Relaxed structures: SnO2

Biaxial strain was applied to SnO2 in the (001) plane. Positive strain is tensile. The atoms and the rest of the lattice relaxed, so that the only stress is the imposed one.

SnO2 (P42/mnm), +1% biaxial strain in the (001) plane, relaxed in LDA (VASP):
{"group": "P4_2/mnm", "cell": {"a": 4.778, "c": 3.177}, "sites": [["O", "4f", 0.194, 0.806, 0.5], ["Sn", "2a", 0, 0, 0]]}

SnO2 (P42/mnm), +2% biaxial strain in the (001) plane, relaxed in LDA (VASP):
{"group": "P4_2/mnm", "cell": {"a": 4.825, "c": 3.156}, "sites": [["O", "4f", 0.1939, 0.8061, 0.5], ["Sn", "2a", 0, 0, 0]]}

SnO2 (P42/mnm), +3% biaxial strain in the (001) plane, relaxed in LDA (VASP):
{"group": "P4_2/mnm", "cell": {"a": 4.872, "c": 3.138}, "sites": [["O", "4f", 0.1937, 0.8063, 0.5], ["Sn", "2a", 0, 0, 0]]}

SnO2 (P42/mnm), +3% biaxial strain in the (001) plane, other dimensions held, relaxed in LDA (VASP):
{"group": "P4_2/mnm", "cell": {"a": 4.872, "c": 3.199}, "sites": [["O", "4f", 0.1927, 0.8073, 0.5], ["Sn", "2a", 0, 0, 0]]}
